Relaxed structures: BaCaSn

The outermost plane of Ba on both faces of a (001) film of BaCaSn was replaced by Mg, Sr or Pd. The film has 12 atoms in its cell. They relaxed, at the in-plane lattice that an earlier step gave it.

A (001) film of BaCaSn, about 10 Å thick, relaxed in PBEsol:
12
Lattice="8.748 0 0 0 5.2517 0 0 0 21.2568" pbc="T T F"
Ba 8.501 1.313 6.51
Sn 6.495 3.939 7.424
Ca 3.355 3.939 7.488
Ca 5.61 1.313 8.941
Sn 2.335 1.313 9.077
Ba 8.696 3.939 10.021
Ba 4.322 3.939 11.236
Sn 6.709 1.313 12.18
Ca 1.236 1.313 12.316
Sn 2.121 3.939 13.833
Ca 7.729 3.939 13.769
Ba 4.127 1.313 14.746

A (001) film of BaCaSn, about 10 Å thick, with Mg for the outermost Ba, relaxed in PBEsol:
12
Lattice="8.748 0 0 0 5.2517 0 0 0 21.2303" pbc="T T F"
Ca 3.273 3.939 7.353
Mg 8.455 1.313 7.492
Sn 6.62 3.939 7.489
Ca 5.556 1.313 8.823
Sn 2.318 1.313 9.05
Ba 0.021 3.939 10.075
Ba 4.395 3.939 11.156
Sn 6.692 1.313 12.181
Ca 1.182 1.313 12.407
Mg 4.081 1.313 13.738
Sn 2.246 3.939 13.741
Ca 7.647 3.939 13.877

A (001) film of BaCaSn, about 10 Å thick, with Sr for the outermost Ba, relaxed in PBEsol:
12
Lattice="8.748 0 0 0 5.2517 0 0 0 21.2303" pbc="T T F"
Sr 8.488 1.313 6.766
Ca 3.349 3.939 7.429
Sn 6.517 3.939 7.435
Ca 5.59 1.313 8.916
Sn 2.338 1.313 9.053
Ba 8.71 3.939 10.022
Ba 4.336 3.939 11.208
Sn 6.711 1.313 12.177
Ca 1.216 1.313 12.314
Sn 2.143 3.939 13.796
Ca 7.723 3.939 13.801
Sr 4.114 1.313 14.464

A (001) film of BaCaSn, about 10 Å thick, with Pd for the outermost Ba, relaxed in PBEsol:
12
Lattice="8.748 0 0 0 5.2517 0 0 0 21.2303" pbc="T T F"
Sn 7.573 3.939 7.338
Ca 1.905 3.939 7.407
Pd 8.666 1.313 7.747
Ca 6.044 1.313 8.481
Sn 2.132 1.313 9.341
Ba 8.672 3.939 10.535
Ba 4.298 3.939 10.695
Sn 6.506 1.313 11.89
Ca 1.67 1.313 12.749
Pd 4.292 1.313 13.483
Ca 6.279 3.939 13.823
Sn 3.199 3.939 13.892
